Computed properties of TiV5Al2C4 (P3m1)

This crystal was built from TiNb5Al2C4 (P3m1; itself made from Nb3AlC2 by substitution) by replacing Nb by V.

How was it computed?
We optimised the atoms and lattice with plane-wave r2SCAN in our DFT code, keeping the symmetry. For comparison we relaxed it with PBEsol (our DFT code).

Computing times, on virtual CPUs of a shared AMD EPYC server
Method | k-points | One run
r2SCAN (our DFT code) | 12×12×2 | 73 s on 1 CPU
PBEsol (our DFT code) | 12×12×2 | 38 s on 1 CPU
mBEEF (VASP) | 12×12×2 | not given
r2SCAN+rVV10 (our DFT code) | 12×12×2 | 39 s on 1 CPU
HSE06 (our DFT code) | 11×11×2 | 77 s on 4 CPUs
One run is the wall time to compute the 12-atom cell from scratch, at fixed geometry with those k-points, plus any analysis of its bands, orbitals and charges, which differs between methods.

The formation energy's elemental references include diamond-cubic C. The resistivity is only the part that phonons cause in a perfect, ordered crystal, by the Boltzmann equation with harmonic phonons and no thermal expansion. In tests, half of 74 compounds measured 1.1 to 2 times r2SCAN's value, or 1.2 to 2.1 times PBEsol's, in part from their defects. A quarter measured more, carbides often several times as much, and a few about a third less than was computed. The mean over directions is the inverse of the mean conductivity, and is near a polycrystal's value.

Where are the atoms?
The crystal is trigonal (P3m1). Its primitive cell in POSCAR format:
TiV5Al2C4
1.0
2.9375 0 0
-1.4688 2.544 0
0 0 17.9254
C Al Ti V
4 2 1 5
Direct
0.3333 0.6667 0.4294
0.6667 0.3333 0.9366
0.3333 0.6667 0.0725
0.6667 0.3333 0.5667
0 0 0.745
0 0 0.2505
0.3333 0.6667 0.872
0.6667 0.3333 0.3708
0.3333 0.6667 0.6251
0.6667 0.3333 0.1298
0 0 0.4982
0 0 0.0035

What does the calculation predict?
Property | r2SCAN | PBEsol
Formation energy (eV/atom) | −0.689 | −0.639
Volume per atom (Å³) | 11.16 | 10.98
Resistivity from phonons at 300 K (mean over directions), in μΩ cm | 24.8 | 21.6
Bulk modulus (GPa) | n/a | 203

It has no band gap in r2SCAN, and the states at the Fermi level are mainly V d. It has none in HSE06 either.

What is known of its stability?
At 0 K, r2SCAN finds no imaginary vibration in a supercell of 600 atoms.